Relaxed structures: Au3Ag2In4

Films of Au3Ag2In4 with (11-20) faces were cut to different thicknesses. Each has the bulk's composition, and bare surfaces. Indices refer to the conventional cell of the ordered crystal (P3m1). On the cubic axes of the simpler crystal in which Ag and In aren't told apart, (11-20) is of the type {110}. The in-plane lattice was held at the bulk's, and all atoms relaxed.

Au3Ag2In4 (P3m1), relaxed in PBEsol:
{"group": "P3m1", "cell": {"a": 4.481, "c": 11.441}, "sites": [["Ag", "1a", 0, 0, 0.0872], ["Ag", "1c", "2/3", "1/3", 0.423], ["Au", "1a", 0, 0, 0.3287], ["Au", "1b", "1/3", "2/3", 0.9996], ["Au", "1c", "2/3", "1/3", 0.6707], ["In", "1a", 0, 0, 0.5674], ["In", "1b", "1/3", "2/3", 0.244], ["In", "1b", "1/3", "2/3", 0.7537], ["In", "1c", "2/3", "1/3", 0.9259]]}

The (11-20) surface of Au3Ag2In4 (P3m1), 6.7 Å film, relaxed in r2SCAN:
27
Lattice="11.5426 0 0 0 7.819 0 0 0 17.4807" pbc="T T F"
In 0.833 1.106 6.223
In 2.943 3.971 6.221
Au 0.195 3.814 6.34
In 4.883 6.501 6.441
Ag 10.67 6.51 6.466
Au 3.673 1.305 6.57
In 9.029 4.128 6.713
Au 7.803 6.526 6.667
Ag 6.416 1.013 7.112
Au 0.023 0.049 8.74
In 8.821 0.255 8.74
Ag 10.65 2.649 8.74
In 4.893 2.769 8.74
Au 7.754 2.831 8.74
In 0.777 5.131 8.74
Au 3.567 5.17 8.74
Ag 6.39 5.278 8.74
In 2.745 7.766 8.74
Ag 6.416 1.013 10.368
In 9.029 4.128 10.767
Au 7.803 6.526 10.814
Au 3.673 1.305 10.911
In 4.883 6.501 11.04
Ag 10.67 6.51 11.015
Au 0.195 3.814 11.14
In 0.833 1.106 11.258
In 2.943 3.971 11.26

The (11-20) surface of Au3Ag2In4 (P3m1), 6.7 Å film, relaxed in PBEsol:
27
Lattice="11.4411 0 0 0 7.7606 0 0 0 17.4807" pbc="T T F"
In 2.923 3.945 6.228
In 0.825 1.113 6.253
Au 0.195 3.806 6.342
Au 3.647 1.288 6.541
In 4.845 6.435 6.457
Ag 10.566 6.463 6.517
Au 7.729 6.475 6.669
In 8.957 4.106 6.761
Ag 6.33 0.963 7.19
Au 0.044 0.068 8.74
In 8.756 0.243 8.74
Ag 10.566 2.642 8.74
In 4.828 2.748 8.74
Au 7.678 2.795 8.74
In 0.76 5.106 8.74
Au 3.531 5.134 8.74
Ag 6.344 5.233 8.74
In 2.754 7.73 8.74
Ag 6.33 0.963 10.29
In 8.957 4.106 10.719
Au 7.729 6.475 10.811
Au 3.647 1.288 10.94
In 4.845 6.435 11.024
Ag 10.566 6.463 10.964
Au 0.195 3.806 11.139
In 0.825 1.113 11.228
In 2.923 3.945 11.252

The (11-20) surface of Au3Ag2In4 (P3m1), 9.0 Å film, relaxed in r2SCAN:
36
Lattice="11.5426 0 0 0 7.819 0 0 0 19.721" pbc="T T F"
In 0.887 1.169 6.171
In 2.94 4.017 6.232
Au 0.165 3.834 6.387
In 4.86 6.503 6.371
Au 3.709 1.331 6.504
Ag 10.536 6.486 6.503
In 8.971 4.04 6.682
Au 7.683 6.437 6.654
Ag 6.47 1.055 6.926
Au 0.062 0.052 8.626
In 2.814 0.015 8.738
Au 7.782 2.686 8.73
In 0.855 5.177 8.704
Au 3.717 5.222 8.709
In 8.791 0.09 8.761
Ag 10.616 2.638 8.799
In 4.945 2.687 8.761
Ag 6.538 5.203 8.899
Ag 6.538 1.294 10.822
Ag 10.616 6.548 10.922
In 0.855 1.268 11.017
Au 3.717 1.312 11.012
In 2.814 3.924 10.983
In 8.791 3.999 10.96
In 4.945 6.597 10.96
Au 7.782 6.596 10.991
Au 0.062 3.962 11.095
Ag 6.47 4.965 12.795
In 8.971 0.13 13.039
Au 7.683 2.527 13.067
Ag 10.536 2.577 13.218
Au 3.709 5.241 13.217
In 4.86 2.593 13.35
Au 0.165 7.743 13.334
In 2.94 0.107 13.489
In 0.887 5.079 13.55

The (11-20) surface of Au3Ag2In4 (P3m1), 9.0 Å film, relaxed in PBEsol:
36
Lattice="11.4411 0 0 0 7.7606 0 0 0 19.721" pbc="T T F"
In 0.875 1.157 6.234
In 2.909 3.974 6.261
Au 0.155 3.807 6.379
In 4.835 6.462 6.416
Au 3.683 1.312 6.517
Ag 10.458 6.427 6.546
In 8.889 4.02 6.733
Au 7.631 6.403 6.654
Ag 6.41 1.044 6.976
Au 0.047 0.05 8.66
In 0.833 5.139 8.697
Au 3.684 5.18 8.706
In 2.787 0.018 8.75
In 8.706 0.092 8.762
Ag 10.526 2.624 8.779
In 4.902 2.66 8.779
Au 7.711 2.666 8.757
Ag 6.487 5.169 8.878
Ag 6.487 1.289 10.843
In 4.902 6.541 10.942
Ag 10.526 6.504 10.942
In 0.833 1.259 11.024
Au 3.684 1.299 11.015
In 2.787 3.899 10.971
In 8.706 3.972 10.959
Au 7.711 6.546 10.964
Au 0.047 3.931 11.061
Ag 6.41 4.924 12.745
In 8.889 0.14 12.988
Au 7.631 2.522 13.067
Ag 10.458 2.547 13.175
Au 3.683 5.192 13.204
In 4.835 2.581 13.305
Au 0.155 7.687 13.342
In 2.909 0.094 13.46
In 0.875 5.038 13.487
